Relaxed structures: VPd2Ag

In VPd2Ag, every Pd atom was replaced by Ni or Pt. Each began in the structure of VPd2Ag, and the atoms and the lattice relaxed within its symmetry.

VPd2Ag (P4/mmm), relaxed in optPBE-vdW (VASP):
{"group": "P4/mmm", "cell": {"a": 2.81, "c": 7.853}, "sites": [["Ag", "1b", 0, 0, 0.5], ["Pd", "2h", 0.5, 0.5, 0.2262], ["V", "1a", 0, 0, 0]]}

VPd2Ag (P4/mmm), relaxed in r2SCAN+rVV10 (our DFT code):
{"group": "P4/mmm", "cell": {"a": 2.765, "c": 7.729}, "sites": [["Ag", "1b", 0, 0, 0.5], ["Pd", "2h", 0.5, 0.5, 0.2284], ["V", "1a", 0, 0, 0]]}

VPd2Ag (P4/mmm), relaxed in HISS (our DFT code):
{"group": "P4/mmm", "cell": {"a": 2.744, "c": 7.991}, "sites": [["Ag", "1b", 0, 0, 0.5], ["Pd", "2h", 0.5, 0.5, 0.2273], ["V", "1a", 0, 0, 0]]}

VNi2Ag (P4/mmm), relaxed in PBEsol (our DFT code):
{"group": "P4/mmm", "cell": {"a": 2.64, "c": 7.187}, "sites": [["Ag", "1b", 0, 0, 0.5], ["Ni", "2h", 0.5, 0.5, 0.2275], ["V", "1a", 0, 0, 0]]}

VNi2Ag (P4/mmm), relaxed in r2SCAN+rVV10 (our DFT code):
{"group": "P4/mmm", "cell": {"a": 2.648, "c": 7.186}, "sites": [["Ag", "1b", 0, 0, 0.5], ["Ni", "2h", 0.5, 0.5, 0.2269], ["V", "1a", 0, 0, 0]]}

VNi2Ag (P4/mmm), relaxed in HSE06 (our DFT code):
{"group": "P4/mmm", "cell": {"a": 2.619, "c": 7.445}, "sites": [["Ag", "1b", 0, 0, 0.5], ["Ni", "2h", 0.5, 0.5, 0.2251], ["V", "1a", 0, 0, 0]]}

VNi2Ag (P4/mmm), relaxed in HISS (our DFT code):
{"group": "P4/mmm", "cell": {"a": 2.6, "c": 7.486}, "sites": [["Ag", "1b", 0, 0, 0.5], ["Ni", "2h", 0.5, 0.5, 0.2259], ["V", "1a", 0, 0, 0]]}

VPt2Ag (P4/mmm), relaxed in PBEsol (our DFT code):
{"group": "P4/mmm", "cell": {"a": 2.758, "c": 7.763}, "sites": [["Ag", "1b", 0, 0, 0.5], ["Pt", "2h", 0.5, 0.5, 0.2258], ["V", "1a", 0, 0, 0]]}

VPt2Ag (P4/mmm), relaxed in optPBE-vdW (VASP):
{"group": "P4/mmm", "cell": {"a": 2.808, "c": 7.923}, "sites": [["Ag", "1b", 0, 0, 0.5], ["Pt", "2h", 0.5, 0.5, 0.2231], ["V", "1a", 0, 0, 0]]}

VPt2Ag (P4/mmm), relaxed in LDA (GPAW):
{"group": "P4/mmm", "cell": {"a": 2.734, "c": 7.693}, "sites": [["Ag", "1b", 0, 0, 0.5], ["Pt", "2h", 0.5, 0.5, 0.2266], ["V", "1a", 0, 0, 0]]}

VPt2Ag (P4/mmm), relaxed in r2SCAN+rVV10 (our DFT code):
{"group": "P4/mmm", "cell": {"a": 2.765, "c": 7.797}, "sites": [["Ag", "1b", 0, 0, 0.5], ["Pt", "2h", 0.5, 0.5, 0.2251], ["V", "1a", 0, 0, 0]]}

VPt2Ag (P4/mmm), relaxed in HSE06 (our DFT code):
{"group": "P4/mmm", "cell": {"a": 2.756, "c": 7.912}, "sites": [["Ag", "1b", 0, 0, 0.5], ["Pt", "2h", 0.5, 0.5, 0.2236], ["V", "1a", 0, 0, 0]]}

VPt2Ag (P4/mmm), relaxed in HISS (our DFT code):
{"group": "P4/mmm", "cell": {"a": 2.741, "c": 7.957}, "sites": [["Ag", "1b", 0, 0, 0.5], ["Pt", "2h", 0.5, 0.5, 0.2243], ["V", "1a", 0, 0, 0]]}

VNi2Ag (P4/mmm), held on the lattice of VPd2Ag, relaxed in r2SCAN (our DFT code):
{"group": "P4/mmm", "cell": {"a": 2.776, "c": 7.773}, "sites": [["Ag", "1b", 0, 0, 0.5], ["Ni", "2h", 0.5, 0.5, 0.209], ["V", "1a", 0, 0, 0]]}

VNi2Ag (P4/mmm), held on the lattice of VPd2Ag, relaxed in PBEsol (our DFT code):
{"group": "P4/mmm", "cell": {"a": 2.756, "c": 7.689}, "sites": [["Ag", "1b", 0, 0, 0.5], ["Ni", "2h", 0.5, 0.5, 0.2141], ["V", "1a", 0, 0, 0]]}

VNi2Ag (P4/mmm), held on the lattice of VPd2Ag, relaxed in r2SCAN+rVV10 (our DFT code):
{"group": "P4/mmm", "cell": {"a": 2.765, "c": 7.729}, "sites": [["Ag", "1b", 0, 0, 0.5], ["Ni", "2h", 0.5, 0.5, 0.2116], ["V", "1a", 0, 0, 0]]}

VNi2Ag (P4/mmm), held on the lattice of VPd2Ag, relaxed in HSE06 (our DFT code):
{"group": "P4/mmm", "cell": {"a": 2.754, "c": 7.901}, "sites": [["Ag", "1b", 0, 0, 0.5], ["Ni", "2h", 0.5, 0.5, 0.2094], ["V", "1a", 0, 0, 0]]}

VNi2Ag (P4/mmm), held on the lattice of VPd2Ag, relaxed in HISS (our DFT code):
{"group": "P4/mmm", "cell": {"a": 2.745, "c": 7.991}, "sites": [["Ag", "1b", 0, 0, 0.5], ["Ni", "2h", 0.5, 0.5, 0.2084], ["V", "1a", 0, 0, 0]]}
